Computed properties of Mg2InAl3O8 (R-3m)

The starting structure is that of MgAl2O4 (Fd-3m), with 1/4 of the Al replaced by In in one ordered arrangement.

How was it computed?
Structure relaxed by PBEsol in the program VASP. Relaxed separately: the machine-learned potential SevenNet-l3i5.

Computing times, on virtual CPUs of a shared server
Method | k-points | One run
PBEsol (VASP) | 6×6×6 | 2.9 min on 2 CPUs
SevenNet-l3i5 | n/a | 1.6 s on 1 CPU
One run is the wall time to compute the 14-atom cell from scratch, at fixed geometry with those k-points, plus any analysis of its bands, orbitals and charges, which differs between methods.

Where are the atoms?
The crystal is trigonal (R-3m). Its primitive cell in extended XYZ format, in Å:
14
Lattice="4.9466 0 3.3559 4.9466 -2.9063 -1.6779 4.9466 2.9063 -1.6779" pbc="T T T"
O 8.448 0 -1.793
O 3.541 0 0
O 6.392 1.553 -0.897
O 6.392 -1.553 -0.897
O 8.448 -1.553 0.897
O 8.448 1.553 0.897
O 6.392 0 1.793
O 11.298 0 0
Mg 5.597 0 0
Mg 9.243 0 0
Al 2.473 0 1.678
Al 2.473 -1.453 -0.839
Al 2.473 1.453 -0.839
In 0 0 0

Mg has 4 O at 1.96 to 2.06 Å; Al has 6 O at 1.92 to 1.99 Å; In has 6 O at 2.13 Å.

What is known of its stability?
At 0 K, PBEsol finds no imaginary vibration at the zone centre.

What does the calculation predict?
Property | PBEsol | SevenNet-l3i5
Band gap (eV) | 3.47 | n/a
Formation energy (eV/atom) | −2.767 | −2.653
Volume per atom (Å³) | 10.34 | 10.62
Bulk modulus (GPa) | n/a | 166
Harmonic-mean electron mass (m_e) | 0.337 | n/a
Highest TO phonon at Γ (cm⁻¹) | 690 | 669

In PBEsol the gap is indirect; the valence edge is mainly O p.